Relaxed structures: CSi4

The amount of P in CSi4 was varied, by putting it in place of one Si atom (site 1 of 4) in cells of 30, 20 and 10 atoms. In each cell the atoms and the lattice relaxed.

P substituting for Si (site 1 of 4) in CSi4 (C2/m), 4.17% P, relaxed in PBE (VASP):
30
Lattice="-4.9221 1.5869 0.5709 1.0867 5.0561 -0.5709 0.3242 0.1872 -16.1257" pbc="T T T"
Si 0.725 4.847 -15.715
Si -1.604 2.008 -15.122
Si -2.898 4.25 -15.122
Si -0.648 4.055 -13.816
Si -2.913 1.284 -13.145
Si -4.18 3.478 -13.145
Si -0.657 1.088 -11.794
Si -3.222 5.53 -11.794
Si -1.833 3.37 -11.723
Si 0.354 3.083 -10.576
Si -0.988 5.408 -10.576
P -3.255 2.549 -9.932
C 0.39 3.174 -8.685
C -0.892 5.394 -8.685
C -3.227 2.566 -8.105
C -0.238 4.291 -8.042
C -2.592 1.451 -7.458
C -3.875 3.673 -7.458
Si -0.214 4.305 -6.142
Si -2.583 1.453 -5.564
Si -3.869 3.68 -5.564
Si -0.369 1.259 -4.373
Si -1.664 3.468 -4.395
Si -2.93 5.694 -4.373
Si 0.74 3.388 -2.904
Si -0.532 5.59 -2.904
Si -2.92 2.743 -2.355
Si -0.633 2.593 -1.012
Si -1.906 4.799 -1.012
Si -4.235 1.984 -0.395

P substituting for Si (site 1 of 4) in CSi4 (C2/m), 6.25% P, relaxed in PBE (VASP):
20
Lattice="-2.5056 -2.7989 0.4018 2.7063 -4.3429 0.0959 4.4672 0.6381 15.9233" pbc="T T T"
Si 1.49 -5.067 0.682
Si 1.024 -2.471 1.361
Si 0.761 -5.669 2.935
Si -0.723 -3.321 2.976
Si 1.46 -3.619 4.029
Si 1.117 -1.198 4.891
Si 1.933 -6.212 6.269
P 0.69 -4.339 6.272
C 2.22 -6.16 8.13
C 0.864 -3.989 8.077
C 0.256 -2.848 8.692
C 1.59 -5.034 8.756
Si 4.158 -2.218 10.24
Si 2.856 0.08 10.197
Si 2.665 -3.218 11.844
Si 4.165 -5.285 11.989
Si 3.592 -0.996 13.336
Si 5.277 -2.947 13.669
Si 2.432 -2.096 15.256
Si 3.843 -4.025 15.41

P substituting for Si (site 1 of 4) in CSi4 (C2/m), 12.5% P, relaxed in PBE (VASP):
10
Lattice="-1.3408 2.1593 -0.0421 3.7768 0.595 -0.4154 -4.1055 -0.4873 -15.6497" pbc="T T T"
Si -1.172 0.017 -15.103
Si -3.569 0.932 -13.257
Si -1.517 1.363 -11.781
P -2.583 0.112 -9.989
C -2.403 0.259 -8.179
C 0.767 1.986 -7.967
Si 0.951 2.137 -6.085
Si -0.118 0.883 -4.323
Si 1.935 1.315 -2.844
Si -0.463 2.23 -0.996
